Relaxed structures: WMoSe2Te2

The amount of I in WMoSe2Te2 was varied, by putting it in place of one Se atom (site 1 of 4) in cells of 24 and 12 atoms. In each cell the atoms and the lattice relaxed.

WMoSe2Te2 (Pm), relaxed in r2SCAN+rVV10 (VASP):
{"group": "Pm", "cell": {"a": 6.065, "b": 3.399, "c": 13.795, "beta": 91.29}, "sites": [["Mo", "1a", 0.1887, 0, 0.9956], ["Mo", "1b", 0.8062, 0.5, 0.9835], ["Se", "1a", 0.5786, 0, 0.0863], ["Se", "1a", 0.909, 0, 0.857], ["Se", "1b", 0.4107, 0.5, 0.8932], ["Se", "1b", 0.9314, 0.5, 0.6027], ["Te", "1a", 0.0735, 0, 0.3987], ["Te", "1a", 0.4309, 0, 0.6631], ["Te", "1b", 0.0826, 0.5, 0.1397], ["Te", "1b", 0.5775, 0.5, 0.3585], ["W", "1a", 0.689, 0, 0.504], ["W", "1b", 0.322, 0.5, 0.5176]]}

WMoSe2Te2 (Pm), relaxed in optB88-vdW (CP2K):
{"group": "Pm", "cell": {"a": 6.124, "b": 3.46, "c": 13.964, "beta": 90.76}, "sites": [["Mo", "1a", 0.1899, 0, 0.9955], ["Mo", "1b", 0.809, 0.5, 0.983], ["Se", "1a", 0.5797, 0, 0.0856], ["Se", "1a", 0.9134, 0, 0.8566], ["Se", "1b", 0.4147, 0.5, 0.8937], ["Se", "1b", 0.9256, 0.5, 0.6029], ["Te", "1a", 0.075, 0, 0.3985], ["Te", "1a", 0.4234, 0, 0.6647], ["Te", "1b", 0.0832, 0.5, 0.1401], ["Te", "1b", 0.5795, 0.5, 0.3571], ["W", "1a", 0.6855, 0, 0.5042], ["W", "1b", 0.3211, 0.5, 0.5181]]}

I substituting for Se (site 1 of 4) in WMoSe2Te2 (Pm), 12.5% I, relaxed in rev-vdW-DF2 (VASP):
24
Lattice="0 -6.8605 0 6.096 -3.4302 0.1633 -0.0718 3.4302 13.9202" pbc="T T T"
Mo 1.121 -6.648 0.089
Mo 1.121 -3.643 0.089
Se 3.435 -6.808 1.418
Se 3.435 -3.483 1.418
Te 0.468 -1.715 1.95
Te 0.296 -5.145 2.151
Te 3.597 -5.145 4.981
Te 3.587 -1.715 4.983
Te 0.517 -3.427 5.478
Te 0.517 -0.003 5.478
W 4.185 -6.86 7.02
W 4.185 -3.431 7.02
W 1.943 -5.145 7.16
W 1.941 -1.715 7.162
Se 5.591 -5.145 8.443
Se 5.595 -1.715 8.441
Te 2.508 -3.423 9.194
Te 2.508 -0.007 9.194
Se 5.542 -6.82 12.213
Se 5.542 -3.47 12.213
I 2.439 -5.145 12.483
Se 2.519 -1.715 12.525
Mo 4.875 -1.715 13.911
Mo 4.824 -5.145 13.99

I substituting for Se (site 1 of 4) in WMoSe2Te2 (Pm), 12.5% I, relaxed in optB88-vdW (CP2K):
24
Lattice="0 -6.9857 0 6.1492 -3.4929 0.2604 0.1403 3.4929 14.2505" pbc="T T T"
Mo 1.328 -6.76 0.096
Mo 1.328 -3.719 0.096
Se 3.657 -6.932 1.465
Se 3.657 -3.547 1.465
Te 0.657 -1.746 1.959
Te 0.487 -5.239 2.178
Te 3.584 -5.239 5.196
Te 3.579 -1.746 5.198
Te 0.455 -3.49 5.651
Te 0.455 -0.003 5.651
W 4.12 -6.985 7.265
W 4.12 -3.494 7.265
W 1.873 -5.239 7.369
W 1.872 -1.746 7.368
Se 5.512 -5.239 8.706
Se 5.516 -1.746 8.704
Te 2.381 -3.485 9.426
Te 2.381 -0.008 9.426
Se 6.01 -6.947 12.63
Se 6.01 -3.531 12.63
I 2.905 -5.239 12.794
Se 2.962 -1.746 12.874
Mo 5.329 -1.746 14.319
Mo 5.294 -5.239 14.398

I substituting for Se (site 1 of 4) in WMoSe2Te2 (Pm), 25% I, relaxed in rev-vdW-DF2 (VASP):
12
Lattice="0 -3.4392 0 -6.1274 0 0.1272 0.7362 0 -14.1972" pbc="T T T"
Mo -4.483 0 -13.948
Se -2.051 0 -12.776
Te -5.097 -1.72 -11.951
Te -2.024 -1.72 -9.158
Te -5.11 0 -8.518
W -1.338 0 -7.153
W -3.586 -1.72 -6.915
Se 0.146 -1.72 -5.795
Te -2.926 0 -4.921
Se -0.726 0 -1.772
I -3.799 -1.72 -1.514
Mo -1.352 -1.72 0

I substituting for Se (site 1 of 4) in WMoSe2Te2 (Pm), 25% I, relaxed in r2SCAN+rVV10 (VASP):
12
Lattice="0 -3.454 0 -6.121 0 0.0969 0.6633 0 -14.2947" pbc="T T T"
Mo -4.632 0 -14.072
Se -2.187 0 -12.9
Te -5.221 -1.727 -12.098
Te -1.97 -1.727 -9.186
Te -5.054 0 -8.575
W -1.3 0 -7.208
W -3.546 -1.727 -6.984
Se 0.168 -1.727 -5.867
Te -2.903 0 -5.011
Se -0.807 0 -1.746
I -3.874 -1.727 -1.542
Mo -1.42 -1.727 0.003

I substituting for Se (site 1 of 4) in WMoSe2Te2 (Pm), 25% I, relaxed in optB88-vdW (CP2K):
12
Lattice="0 -3.5173 0 -6.1802 0 0.1472 0.7829 0 -14.4879" pbc="T T T"
Mo -4.533 0 -14.213
Se -2.04 0 -13.067
Te -5.096 -1.759 -12.205
Te -1.975 -1.759 -9.309
Te -5.088 0 -8.648
W -1.304 0 -7.289
W -3.552 -1.759 -7.043
Se 0.186 -1.759 -5.945
Te -2.911 0 -5.035
Se -0.789 0 -1.761
I -3.89 -1.759 -1.537
Mo -1.391 -1.759 0.008
